Relaxed structures: Sn2SSe

Films of Sn2SSe with (11-20) faces were cut to different thicknesses. Each has the bulk's composition, and bare surfaces. Indices refer to the conventional cell of the ordered crystal (R-3m). On the cubic axes of the simpler crystal in which S and Se aren't told apart, (11-20) is of the type {110}. The in-plane lattice was held at the bulk's, and all atoms relaxed.

The (11-20) surface of Sn2SSe (R-3m), 4.2 Å film, relaxed in PBE:
8
Lattice="7.2883 0 0 -2.4332 6.8762 0 0 0 15.1056" pbc="T T F"
Sn 6.128 3.162 6.514
Sn 1.155 6.694 6.514
Se 3.641 4.928 6.759
S 1.214 1.49 6.994
S -0.003 4.928 8.112
Se 4.858 1.49 8.346
Sn 2.372 3.256 8.592
Sn 4.911 6.6 8.592

The (11-20) surface of Sn2SSe (R-3m), 6.3 Å film, relaxed in PBE:
12
Lattice="7.2883 0 0 -2.4332 6.8762 0 0 0 17.2112" pbc="T T F"
Sn 6.061 3.328 6.62
Se 3.641 4.928 6.579
Sn 1.221 6.528 6.62
S 1.214 1.49 6.746
Se 4.858 1.49 8.606
Sn 2.334 3.097 8.606
S -0.003 4.928 8.606
Sn -2.34 6.76 8.606
S 1.214 1.49 10.465
Sn 6.061 3.328 10.591
Se 3.641 4.928 10.632
Sn 1.221 6.528 10.591

The (11-20) surface of Sn2SSe (R-3m), 8.4 Å film, relaxed in PBE:
16
Lattice="7.2883 0 0 -2.4332 6.8762 0 0 0 19.3168" pbc="T T F"
Sn 6.149 3.182 6.354
Sn 1.134 6.674 6.354
Se 3.641 4.928 6.534
S 1.214 1.49 6.713
S -0.003 4.928 8
Se 4.858 1.49 8.179
Sn 2.375 3.242 8.362
Sn 4.908 6.614 8.362
Sn 6.124 3.176 10.954
Sn 1.158 6.68 10.954
Se 3.641 4.928 11.137
S 1.214 1.49 11.316
S -0.003 4.928 12.604
Se 4.858 1.49 12.783
Sn 2.35 3.236 12.963
Sn 4.932 6.62 12.963

The (11-20) surface of Sn2SSe (R-3m), 10.5 Å film, relaxed in PBE:
20
Lattice="7.2883 0 0 -2.4332 6.8762 0 0 0 21.4224" pbc="T T F"
Sn -1.129 3.242 6.608
Se 3.641 4.928 6.553
Sn 1.124 6.615 6.608
S 1.214 1.49 6.732
S -0.003 4.928 8.428
Se 4.858 1.49 8.518
Sn 2.386 3.214 8.499
Sn 4.897 6.643 8.499
S 1.214 1.49 10.711
Sn 6.149 3.195 10.711
Se 3.641 4.928 10.711
Sn 1.134 6.661 10.711
Se 4.858 1.49 12.904
Sn 2.386 3.214 12.924
Sn 4.897 6.643 12.924
S -0.003 4.928 12.995
S 1.214 1.49 14.69
Sn -1.129 3.242 14.814
Sn 1.124 6.615 14.814
Se 3.641 4.928 14.87
